Relaxed structures: Rh8Cu

Films of Rh8Cu with (110) faces were cut to different thicknesses. Each has the bulk's composition, and bare surfaces. Indices refer to the conventional cell of the ordered crystal (I4/mmm). On the cubic axes of the simpler crystal in which Cu and Rh aren't told apart, (110) is of the type {100}. The in-plane lattice was held at the bulk's, and all atoms relaxed.

The (110) surface of Rh8Cu (I4/mmm), 5.6 Å film, relaxed in r2SCAN:
9
Lattice="5.9829 0.0006 0 -1.2003 3.594 0 0 0 16.7905" pbc="T T F"
Rh 0 0 6.59
Rh 3.598 1.202 6.597
Rh 1.184 2.393 6.597
Rh 1.765 0.589 8.395
Cu -0.6 1.797 8.395
Rh 3.018 3.005 8.395
Rh 0 0 10.201
Rh 3.598 1.202 10.194
Rh 1.184 2.393 10.194

The (110) surface of Rh8Cu (I4/mmm), 5.6 Å film, relaxed in PBEsol:
9
Lattice="5.9521 0.001 0 -1.1939 3.575 0 0 0 16.7905" pbc="T T F"
Rh 0 0 6.6
Rh 3.583 1.197 6.598
Rh 1.175 2.379 6.598
Rh 1.768 0.59 8.395
Cu -0.597 1.787 8.395
Rh 2.99 2.985 8.395
Rh 0 0 10.19
Rh 3.583 1.197 10.192
Rh 1.175 2.379 10.192

The (110) surface of Rh8Cu (I4/mmm), 11.3 Å film, relaxed in r2SCAN:
18
Lattice="5.9829 0.0006 0 -1.2003 3.594 0 0 0 22.4354" pbc="T T F"
Rh 0 0 6.588
Rh 3.613 1.207 6.572
Rh 1.17 2.388 6.572
Rh 1.78 0.594 8.361
Cu -0.6 1.797 8.429
Rh 3.003 3 8.361
Rh 0 0 10.283
Rh 3.573 1.193 10.256
Rh 1.21 2.401 10.256
Rh 1.81 0.604 12.179
Rh -0.6 1.797 12.153
Rh 2.973 2.99 12.179
Cu 0 0 14.007
Rh 3.603 1.203 14.074
Rh 1.18 2.391 14.074
Rh -0.6 1.797 15.848
Rh 1.77 0.591 15.863
Rh 3.013 3.004 15.863

The (110) surface of Rh8Cu (I4/mmm), 11.3 Å film, relaxed in PBEsol:
18
Lattice="5.9521 0.001 0 -1.1939 3.575 0 0 0 22.4354" pbc="T T F"
Rh 0 0 6.608
Rh 3.594 1.2 6.588
Rh 1.164 2.376 6.588
Rh 1.78 0.595 8.376
Cu -0.597 1.787 8.434
Rh 2.978 2.981 8.376
Rh 0 0 10.287
Rh 3.557 1.188 10.266
Rh 1.201 2.388 10.266
Rh -0.597 1.787 12.149
Rh 1.798 0.6 12.169
Rh 2.96 2.975 12.169
Cu 0 0 14.001
Rh 3.575 1.194 14.059
Rh 1.184 2.382 14.059
Rh 1.761 0.588 15.848
Rh -0.597 1.787 15.828
Rh 2.997 2.988 15.848

The (110) surface of Rh8Cu (I4/mmm), 16.9 Å film, relaxed in r2SCAN:
27
Lattice="5.9829 0.0006 0 -1.2003 3.594 0 0 0 28.0804" pbc="T T F"
Rh 0 0 6.577
Rh 3.615 1.207 6.552
Rh 1.168 2.387 6.552
Rh 1.79 0.598 8.342
Rh 2.993 2.997 8.342
Cu -0.6 1.797 8.416
Rh 0 0 10.264
Rh 3.58 1.196 10.251
Rh 1.203 2.399 10.251
Rh -0.6 1.797 12.132
Rh 1.8 0.601 12.158
Rh 2.983 2.994 12.158
Cu 0 0 14.04
Rh 3.589 1.198 14.04
Rh 1.194 2.396 14.04
Rh 1.8 0.601 15.922
Rh -0.6 1.797 15.948
Rh 2.983 2.994 15.922
Rh 0 0 17.816
Rh 3.58 1.196 17.83
Rh 1.203 2.399 17.83
Rh 1.79 0.598 19.738
Cu -0.6 1.797 19.665
Rh 2.993 2.997 19.738
Rh 0 0 21.503
Rh 3.615 1.207 21.528
Rh 1.168 2.387 21.528

The (110) surface of Rh8Cu (I4/mmm), 16.9 Å film, relaxed in PBEsol:
27
Lattice="5.9521 0.001 0 -1.1939 3.575 0 0 0 28.0804" pbc="T T F"
Rh 0 0 6.612
Rh 3.597 1.201 6.584
Rh 1.162 2.375 6.584
Rh 1.788 0.597 8.373
Cu -0.597 1.787 8.437
Rh 2.97 2.979 8.373
Rh 0 0 10.284
Rh 3.562 1.19 10.273
Rh 1.196 2.386 10.273
Rh -0.597 1.787 12.142
Rh 1.791 0.598 12.164
Rh 2.968 2.978 12.164
Cu 0 0 14.04
Rh 3.567 1.191 14.04
Rh 1.191 2.385 14.04
Rh 1.791 0.598 15.916
Rh -0.597 1.787 15.939
Rh 2.968 2.978 15.916
Rh 0 0 17.797
Rh 3.562 1.19 17.808
Rh 1.196 2.386 17.808
Cu -0.597 1.787 19.644
Rh 1.788 0.597 19.708
Rh 2.97 2.979 19.708
Rh 0 0 21.468
Rh 3.597 1.201 21.496
Rh 1.162 2.375 21.496

The (110) surface of Rh8Cu (I4/mmm), 22.6 Å film, relaxed in r2SCAN:
36
Lattice="5.9829 0.0006 0 -1.2003 3.594 0 0 0 33.7253" pbc="T T F"
Rh 3.616 1.208 6.536
Rh 1.166 2.387 6.536
Rh 0 0 6.562
Rh 1.792 0.598 8.327
Rh 2.991 2.996 8.327
Cu -0.6 1.797 8.399
Rh 0 0 10.249
Rh 3.581 1.196 10.236
Rh 1.202 2.399 10.236
Rh 1.8 0.601 12.142
Rh -0.6 1.797 12.119
Rh 2.983 2.994 12.142
Cu 0 0 14.027
Rh 3.584 1.197 14.024
Rh 1.199 2.398 14.024
Rh 1.795 0.6 15.913
Rh -0.6 1.797 15.932
Rh 2.987 2.995 15.913
Rh 0 0 17.793
Rh 3.587 1.198 17.812
Rh 1.195 2.397 17.812
Rh 1.799 0.601 19.701
Cu -0.6 1.797 19.698
Rh 2.984 2.994 19.701
Rh 0 0 21.607
Rh 3.583 1.197 21.584
Rh 1.2 2.398 21.584
Rh 1.802 0.602 23.49
Rh -0.6 1.797 23.477
Rh 2.98 2.993 23.49
Cu 0 0 25.326
Rh 3.591 1.199 25.398
Rh 1.192 2.395 25.398
Rh 1.766 0.59 27.189
Rh -0.6 1.797 27.163
Rh 3.016 3.005 27.189

The (110) surface of Rh8Cu (I4/mmm), 22.6 Å film, relaxed in PBEsol:
36
Lattice="5.9521 0.001 0 -1.1939 3.575 0 0 0 33.7253" pbc="T T F"
Rh 0 0 6.611
Rh 3.598 1.202 6.583
Rh 1.16 2.374 6.583
Rh 1.79 0.598 8.372
Cu -0.597 1.787 8.435
Rh 2.969 2.978 8.372
Rh 0 0 10.284
Rh 3.563 1.19 10.272
Rh 1.195 2.386 10.272
Rh -0.597 1.787 12.143
Rh 1.79 0.598 12.163
Rh 2.968 2.978 12.163
Cu 0 0 14.042
Rh 3.563 1.19 14.039
Rh 1.195 2.386 14.039
Rh 1.787 0.597 15.92
Rh -0.597 1.787 15.937
Rh 2.971 2.979 15.92
Rh 0 0 17.789
Rh 3.568 1.192 17.805
Rh 1.19 2.384 17.805
Rh 1.792 0.599 19.686
Cu -0.597 1.787 19.684
Rh 2.966 2.977 19.686
Rh 0 0 21.582
Rh 3.565 1.191 21.563
Rh 1.193 2.385 21.563
Rh -0.597 1.787 23.442
Rh 1.792 0.598 23.454
Rh 2.966 2.977 23.454
Cu 0 0 25.29
Rh 3.566 1.191 25.353
Rh 1.193 2.385 25.353
Rh 1.757 0.587 27.143
Rh -0.597 1.787 27.114
Rh 3.001 2.989 27.143
